Relaxed structures: MgCd3Zn2Se6

In MgCd3Zn2Se6, a fraction x of the Se atoms was replaced by Te. Every composition used one cell of 12 atoms with 6 of these sites, and the atoms and the lattice relaxed.

MgCd3Zn2Se6 (Cm), relaxed in HSE06 (VASP):
{"group": "Cm", "cell": {"a": 15.633, "b": 4.208, "c": 10.054, "beta": 105.59}, "sites": [["Cd", "2a", 0.0535, 0, 0.6106], ["Cd", "2a", 0.223, 0.5, 0.9456], ["Cd", "2a", 0.3862, 0, 0.2819], ["Mg", "2a", 0.0021, 0, 0.999], ["Se", "2a", 0.047, 0.5, 0.452], ["Se", "2a", 0.0983, 0.5, 0.0798], ["Se", "2a", 0.2131, 0, 0.7852], ["Se", "2a", 0.2576, 0, 0.4088], ["Se", "2a", 0.3794, 0.5, 0.1236], ["Se", "2a", 0.4222, 0.5, 0.7333], ["Zn", "2a", 0.1678, 0.5, 0.3357], ["Zn", "2a", 0.3313, 0, 0.6631]]}

MgCd3Zn2Te2Se4 (Cm), relaxed in PBEsol (VASP):
{"group": "Cm", "cell": {"a": 15.891, "b": 4.286, "c": 10.166, "beta": 105.57}, "sites": [["Cd", "2a", 0.0564, 0, 0.6], ["Cd", "2a", 0.2214, 0.5, 0.938], ["Cd", "2a", 0.3847, 0, 0.3014], ["Mg", "2a", 0.0152, 0, 0.0061], ["Se", "2a", 0.0495, 0.5, 0.4495], ["Se", "2a", 0.1052, 0.5, 0.0827], ["Se", "2a", 0.2085, 0, 0.7834], ["Se", "2a", 0.2511, 0, 0.409], ["Te", "2a", 0.3806, 0.5, 0.1294], ["Te", "2a", 0.4204, 0.5, 0.727], ["Zn", "2a", 0.1675, 0.5, 0.3341], ["Zn", "2a", 0.3208, 0, 0.658]]}

MgCd3Zn2Te2Se4 (Cm), relaxed in r2SCAN (VASP):
{"group": "Cm", "cell": {"a": 16.015, "b": 4.314, "c": 10.231, "beta": 105.71}, "sites": [["Cd", "2a", 0.0567, 0, 0.6], ["Cd", "2a", 0.2208, 0.5, 0.938], ["Cd", "2a", 0.3851, 0, 0.3019], ["Mg", "2a", 0.0146, 0, 0.0073], ["Se", "2a", 0.0502, 0.5, 0.4494], ["Se", "2a", 0.1038, 0.5, 0.0817], ["Se", "2a", 0.209, 0, 0.7832], ["Se", "2a", 0.2512, 0, 0.4087], ["Te", "2a", 0.3806, 0.5, 0.1292], ["Te", "2a", 0.4211, 0.5, 0.7278], ["Zn", "2a", 0.1673, 0.5, 0.3335], ["Zn", "2a", 0.3208, 0, 0.658]]}

MgCd3Zn2Te3Se3 (Cm), relaxed in HSE06 (VASP):
{"group": "Cm", "cell": {"a": 16.252, "b": 4.366, "c": 10.405, "beta": 105.63}, "sites": [["Cd", "2a", 0.0589, 0, 0.622], ["Cd", "2a", 0.2277, 0.5, 0.9344], ["Cd", "2a", 0.3824, 0, 0.2784], ["Mg", "2a", 0.4933, 0.5, 0.0113], ["Se", "2a", 0.2158, 0, 0.7845], ["Se", "2a", 0.2596, 0, 0.4064], ["Se", "2a", 0.373, 0.5, 0.1272], ["Te", "2a", 0.0486, 0.5, 0.4516], ["Te", "2a", 0.1021, 0.5, 0.0776], ["Te", "2a", 0.4191, 0.5, 0.7332], ["Zn", "2a", 0.1771, 0.5, 0.3392], ["Zn", "2a", 0.3237, 0, 0.6531]]}

MgCd3Zn2Te3Se3 (Cm), relaxed in PBEsol (VASP):
{"group": "Cm", "cell": {"a": 16.116, "b": 4.323, "c": 10.311, "beta": 105.7}, "sites": [["Cd", "2a", 0.0587, 0, 0.6225], ["Cd", "2a", 0.228, 0.5, 0.9337], ["Cd", "2a", 0.3822, 0, 0.2801], ["Mg", "2a", 0.4931, 0.5, 0.0117], ["Se", "2a", 0.2163, 0, 0.7835], ["Se", "2a", 0.2589, 0, 0.4064], ["Se", "2a", 0.3723, 0.5, 0.1287], ["Te", "2a", 0.0491, 0.5, 0.4513], ["Te", "2a", 0.1036, 0.5, 0.0782], ["Te", "2a", 0.4182, 0.5, 0.7316], ["Zn", "2a", 0.1774, 0.5, 0.3393], ["Zn", "2a", 0.3236, 0, 0.6518]]}

MgCd3Zn2Te3Se3 (Cm), relaxed in r2SCAN (VASP):
{"group": "Cm", "cell": {"a": 16.232, "b": 4.357, "c": 10.378, "beta": 105.77}, "sites": [["Cd", "2a", 0.0586, 0, 0.6225], ["Cd", "2a", 0.2276, 0.5, 0.9342], ["Cd", "2a", 0.3824, 0, 0.2794], ["Mg", "2a", 0.4931, 0.5, 0.0113], ["Se", "2a", 0.2163, 0, 0.7839], ["Se", "2a", 0.2592, 0, 0.4065], ["Se", "2a", 0.3732, 0.5, 0.1276], ["Te", "2a", 0.0495, 0.5, 0.4515], ["Te", "2a", 0.1025, 0.5, 0.0779], ["Te", "2a", 0.4181, 0.5, 0.7322], ["Zn", "2a", 0.1776, 0.5, 0.3393], ["Zn", "2a", 0.3232, 0, 0.6524]]}

MgCd3Zn2Te5Se (Cm), relaxed in PBEsol (VASP):
{"group": "Cm", "cell": {"a": 16.468, "b": 4.42, "c": 10.59, "beta": 105.85}, "sites": [["Cd", "2a", 0.0536, 0, 0.6114], ["Cd", "2a", 0.2237, 0.5, 0.9437], ["Cd", "2a", 0.3813, 0, 0.2923], ["Mg", "2a", 0.0006, 0, 0.9988], ["Se", "2a", 0.2567, 0, 0.408], ["Te", "2a", 0.0485, 0.5, 0.4511], ["Te", "2a", 0.1034, 0.5, 0.0848], ["Te", "2a", 0.2144, 0, 0.7824], ["Te", "2a", 0.3773, 0.5, 0.1321], ["Te", "2a", 0.4189, 0.5, 0.7244], ["Zn", "2a", 0.1756, 0.5, 0.3429], ["Zn", "2a", 0.3272, 0, 0.6468]]}

MgCd3Zn2Te5Se (Cm), relaxed in r2SCAN (VASP):
{"group": "Cm", "cell": {"a": 16.613, "b": 4.455, "c": 10.666, "beta": 105.98}, "sites": [["Cd", "2a", 0.0538, 0, 0.6118], ["Cd", "2a", 0.2234, 0.5, 0.9441], ["Cd", "2a", 0.3818, 0, 0.2928], ["Mg", "2a", 0.0001, 0, 0.9996], ["Se", "2a", 0.2569, 0, 0.4076], ["Te", "2a", 0.0493, 0.5, 0.4514], ["Te", "2a", 0.1021, 0.5, 0.0834], ["Te", "2a", 0.2149, 0, 0.7827], ["Te", "2a", 0.3775, 0.5, 0.1319], ["Te", "2a", 0.4193, 0.5, 0.7252], ["Zn", "2a", 0.1753, 0.5, 0.3418], ["Zn", "2a", 0.3269, 0, 0.6464]]}

MgCd3Zn2Te6 (Cm), relaxed in HSE06 (VASP):
{"group": "Cm", "cell": {"a": 16.801, "b": 4.516, "c": 10.802, "beta": 105.65}, "sites": [["Cd", "2a", 0.0538, 0, 0.6108], ["Cd", "2a", 0.2229, 0.5, 0.9452], ["Cd", "2a", 0.3863, 0, 0.2823], ["Mg", "2a", 0.0017, 0, 0.9983], ["Te", "2a", 0.0463, 0.5, 0.4529], ["Te", "2a", 0.1, 0.5, 0.0801], ["Te", "2a", 0.2125, 0, 0.7859], ["Te", "2a", 0.2583, 0, 0.4081], ["Te", "2a", 0.3781, 0.5, 0.125], ["Te", "2a", 0.4225, 0.5, 0.7308], ["Zn", "2a", 0.1679, 0.5, 0.3368], ["Zn", "2a", 0.331, 0, 0.6625]]}

MgCd3Zn2Te6 (Cm), relaxed in PBEsol (VASP):
{"group": "Cm", "cell": {"a": 16.636, "b": 4.469, "c": 10.703, "beta": 105.64}, "sites": [["Cd", "2a", 0.0535, 0, 0.6108], ["Cd", "2a", 0.2234, 0.5, 0.9454], ["Cd", "2a", 0.3858, 0, 0.2832], ["Mg", "2a", 0.0021, 0, 0.9971], ["Te", "2a", 0.0464, 0.5, 0.4526], ["Te", "2a", 0.1016, 0.5, 0.082], ["Te", "2a", 0.2125, 0, 0.7855], ["Te", "2a", 0.2578, 0, 0.4085], ["Te", "2a", 0.3782, 0.5, 0.1257], ["Te", "2a", 0.4213, 0.5, 0.7285], ["Zn", "2a", 0.1683, 0.5, 0.3377], ["Zn", "2a", 0.3304, 0, 0.6618]]}

MgCd3Zn2Te6 (Cm), relaxed in r2SCAN (VASP):
{"group": "Cm", "cell": {"a": 16.786, "b": 4.505, "c": 10.785, "beta": 105.76}, "sites": [["Cd", "2a", 0.0534, 0, 0.6106], ["Cd", "2a", 0.2232, 0.5, 0.9456], ["Cd", "2a", 0.3861, 0, 0.2837], ["Mg", "2a", 0.0016, 0, 0.9981], ["Te", "2a", 0.047, 0.5, 0.4523], ["Te", "2a", 0.1004, 0.5, 0.0803], ["Te", "2a", 0.2127, 0, 0.7855], ["Te", "2a", 0.2579, 0, 0.4085], ["Te", "2a", 0.3784, 0.5, 0.1255], ["Te", "2a", 0.4218, 0.5, 0.7299], ["Zn", "2a", 0.1682, 0.5, 0.336], ["Zn", "2a", 0.3305, 0, 0.6627]]}
